Relaxed structures: CsMg3CdAs3

One point defect at a time was put into CsMg3CdAs3: As-on-Mg antisite (site 1 of 3); Cd vacancy; Mg-on-Cd antisite. The perfect cell has 32 atoms. Its lattice was held, and the atoms relaxed.

A neutral As-on-Mg antisite (site 1 of 3) in CsMg3CdAs3 (Pmm2), 32-atom cell, spin-polarized, relaxed in r2SCAN:
{"group": "Fmm2", "cell": {"a": 8.991, "b": 17.888, "c": 21.704}, "sites": [["As", "4a", 0, 0, 0.0916], ["As", "8b", 0.25, 0.25, 0.0051], ["As", "8c", 0, 0.1236, 0.8585], ["As", "8c", 0, 0.124, 0.1485], ["As", "8c", 0, 0.1252, 0.6405], ["As", "8c", 0, 0.1275, 0.3535], ["As", "8d", 0.2382, 0, 0.499], ["Cd", "4a", 0, 0, 0.4179], ["Cd", "4a", 0, 0, 0.928], ["Cd", "8c", 0, 0.2497, 0.9212], ["Cs", "8b", 0.25, 0.25, 0.2522], ["Cs", "8d", 0.2448, 0, 0.752], ["Mg", "4a", 0, 0, 0.5762], ["Mg", "8c", 0, 0.2493, 0.5774], ["Mg", "16e", 0.2467, 0.1242, 0.4216], ["Mg", "16e", 0.2479, 0.1204, 0.0792]]}

A neutral As-on-Mg antisite (site 1 of 3) in CsMg3CdAs3 (Pmm2), 32-atom cell, spin-polarized, relaxed in PBEsol:
{"group": "Fmm2", "cell": {"a": 8.943, "b": 17.757, "c": 21.297}, "sites": [["As", "4a", 0, 0, 0.0899], ["As", "8b", 0.25, 0.25, 0.0046], ["As", "8c", 0, 0.1231, 0.1513], ["As", "8c", 0, 0.1243, 0.8545], ["As", "8c", 0, 0.1254, 0.6447], ["As", "8c", 0, 0.1271, 0.3505], ["As", "8d", 0.2421, 0, 0.4998], ["Cd", "4a", 0, 0, 0.4175], ["Cd", "4a", 0, 0, 0.9244], ["Cd", "8c", 0, 0.2499, 0.9203], ["Cs", "8b", 0.25, 0.25, 0.2524], ["Cs", "8d", 0.2455, 0, 0.7522], ["Mg", "4a", 0, 0, 0.5777], ["Mg", "8c", 0, 0.2499, 0.579], ["Mg", "16e", 0.2474, 0.1246, 0.4204], ["Mg", "16e", 0.2484, 0.1211, 0.0808]]}

A neutral Cd vacancy in CsMg3CdAs3 (Pmm2), 32-atom cell, relaxed in r2SCAN:
{"group": "Fmm2", "cell": {"a": 8.991, "b": 17.888, "c": 21.704}, "sites": [["As", "8b", 0.25, 0.25, 0.0032], ["As", "8c", 0, 0.1224, 0.3591], ["As", "8c", 0, 0.1235, 0.1402], ["As", "8c", 0, 0.1239, 0.8581], ["As", "8c", 0, 0.1261, 0.6417], ["As", "8d", 0.2483, 0, 0.5049], ["Cd", "4a", 0, 0, 0.4292], ["Cd", "8c", 0, 0.2496, 0.9212], ["Cs", "8b", 0.25, 0.25, 0.2506], ["Cs", "8d", 0.2482, 0, 0.7503], ["Mg", "4a", 0, 0, 0.0732], ["Mg", "4a", 0, 0, 0.5787], ["Mg", "8c", 0, 0.2491, 0.0786], ["Mg", "16e", 0.2425, 0.1189, 0.9236], ["Mg", "16e", 0.2495, 0.1248, 0.5797]]}

A neutral Cd vacancy in CsMg3CdAs3 (Pmm2), 32-atom cell, relaxed in PBEsol:
{"group": "Fmm2", "cell": {"a": 8.943, "b": 17.757, "c": 21.297}, "sites": [["As", "8b", 0.25, 0.25, 0.0023], ["As", "8c", 0, 0.1222, 0.3557], ["As", "8c", 0, 0.1236, 0.8543], ["As", "8c", 0, 0.1236, 0.1443], ["As", "8c", 0, 0.1262, 0.6459], ["As", "8d", 0.249, 0, 0.5045], ["Cd", "4a", 0, 0, 0.4278], ["Cd", "8c", 0, 0.2496, 0.9194], ["Cs", "8b", 0.25, 0.25, 0.251], ["Cs", "8d", 0.2479, 0, 0.7507], ["Mg", "4a", 0, 0, 0.0749], ["Mg", "4a", 0, 0, 0.5797], ["Mg", "8c", 0, 0.2491, 0.0796], ["Mg", "16e", 0.2424, 0.1192, 0.9221], ["Mg", "16e", 0.2493, 0.1248, 0.5811]]}

A neutral Mg-on-Cd antisite in CsMg3CdAs3 (Pmm2), 32-atom cell, relaxed in r2SCAN:
{"group": "Fmm2", "cell": {"a": 8.991, "b": 17.888, "c": 21.704}, "sites": [["As", "8b", 0.25, 0.25, 0.0036], ["As", "8c", 0, 0.1207, 0.8602], ["As", "8c", 0, 0.1246, 0.6402], ["As", "8c", 0, 0.1253, 0.357], ["As", "8c", 0, 0.1258, 0.1415], ["As", "8d", 0.2461, 0, 0.0031], ["Cd", "4a", 0, 0, 0.4219], ["Cd", "8c", 0, 0.2486, 0.9211], ["Cs", "8b", 0.25, 0.25, 0.2506], ["Cs", "8d", 0.2485, 0, 0.7502], ["Mg", "4a", 0, 0, 0.0817], ["Mg", "4a", 0, 0, 0.5776], ["Mg", "4a", 0, 0, 0.9278], ["Mg", "8c", 0, 0.2497, 0.5785], ["Mg", "16e", 0.2487, 0.1255, 0.4232], ["Mg", "16e", 0.2494, 0.1252, 0.0797]]}

A neutral Mg-on-Cd antisite in CsMg3CdAs3 (Pmm2), 32-atom cell, relaxed in PBEsol:
{"group": "Fmm2", "cell": {"a": 8.943, "b": 17.757, "c": 21.297}, "sites": [["As", "8b", 0.25, 0.25, 0.0032], ["As", "8c", 0, 0.1215, 0.8562], ["As", "8c", 0, 0.1245, 0.6442], ["As", "8c", 0, 0.1252, 0.3534], ["As", "8c", 0, 0.1258, 0.1455], ["As", "8d", 0.2467, 0, 0.0027], ["Cd", "4a", 0, 0, 0.4208], ["Cd", "8c", 0, 0.2489, 0.9203], ["Cs", "8b", 0.25, 0.25, 0.251], ["Cs", "8d", 0.2486, 0, 0.7504], ["Mg", "4a", 0, 0, 0.0828], ["Mg", "4a", 0, 0, 0.5786], ["Mg", "4a", 0, 0, 0.9258], ["Mg", "8c", 0, 0.2497, 0.5798], ["Mg", "16e", 0.2486, 0.1257, 0.4217], ["Mg", "16e", 0.2494, 0.1251, 0.081]]}
